BaCoO2 (Cmme)

This crystal was derived from BaMgO2 (P4/nmm) by replacing Mg by Zn, then replacing Zn by Co.

Method
The geometry is from PBEsol (VASP, 520 eV cutoff) under symmetry constraints. Values from the machine-learned potential SevenNet-0 follow a separate relaxation.

Computing times, on virtual CPUs of a shared Intel Xeon server
Method | k-points | One run
PBEsol (VASP) | 6×6×4 | not given
r2SCAN (VASP) | 6×6×4 | not given
TM (VASP) | 6×6×4 | not given
HSE06 (VASP) | 3×3×3 | not given
SevenNet-0 | n/a | under 1 s on 1 CPU
PBEsol+DMFT (w2dynamics) | 10×10×4 | 9.1 min on 8 CPUs
One run is the wall time to compute the 16-atom cell from scratch, at fixed geometry with those k-points, plus any analysis of its bands, orbitals and charges, which differs between methods. DMFT's k-points and times are for primitive cells, which can have fewer atoms, and one run covers its bands and all the iterations of its loop.

To within 0.02 Å, the relaxed crystal has the higher symmetry P4/nmm. A machine-learned potential finds that this structure, once disturbed, distorts and gains at least 8 meV per atom. In a test of crystals so near a higher symmetry, about one in twenty had stopped over 1 meV per atom short of its minimum. PBEsol often misses the gap of magnetic compounds like this one. The density of states is a broadened average over interpolated bands, and can be 20% or more from the value at the Fermi level itself. Bulk BaCoO2 was computed with one antiparallel order, which can lower its symmetry. At its relaxed geometry under PBEsol, the parallel order ends about 75 meV per magnetic atom higher, and no other order was tried. The k-mesh alone can make changes of about 3% in the density of states, so its trend here is hardly resolved. A review of the runs doubts the band gap and density of states from TM (VASP), as the run may have ended in a false, metastable or unconverged electronic or spin state.

Properties
Formation energy (eV/atom): PBEsol gives −1.700
Volume per atom (Å³): PBEsol gives 14.15, SevenNet-0 gives 15.65
Density of states within 0.4 eV of E_F (states/eV per atom): PBEsol gives 0.80

It has no band gap in PBEsol, and the states at the Fermi level are mainly Co d. r2SCAN in the program VASP disagrees on the band gap, giving 0.47 eV. Dynamical mean-field theory (PBEsol+DMFT in w2dynamics; U = 8.1 eV and J = 0.88 eV on Co d; a static U of 8 eV on O p) describes the paramagnet at 600 K. Such results depend on U and J, and a gap is typically 0.6 eV off. The paramagnet is an insulator, whose gap is set by a wide band with few states. It has a gap of about 2.7 eV and unscreened d moments of up to 2.9 μB.

Stability
At 0 K, SevenNet-0 finds it unstable, with imaginary vibration at the zone centre (down to 75i cm⁻¹).

Structure
The crystal is orthorhombic (Cmme). Its 16-atom cell in extended XYZ format, in Å:
16
Lattice="0 -5.4309 0 0 0 5.4441 -7.6582 0 0" pbc="T T T"
O 0 0 0
O 0 -2.715 0
O -2.613 -4.073 4.083
O -5.045 -4.073 1.361
O 0 -2.715 2.722
O 0 0 2.722
O -2.613 -1.358 1.361
O -5.045 -1.358 4.083
Co -0.648 -4.073 4.083
Co -7.01 -4.073 1.361
Co -0.648 -1.358 1.361
Co -7.01 -1.358 4.083
Ba -5.243 -4.073 4.083
Ba -2.415 -4.073 1.361
Ba -5.243 -1.358 1.361
Ba -2.415 -1.358 4.083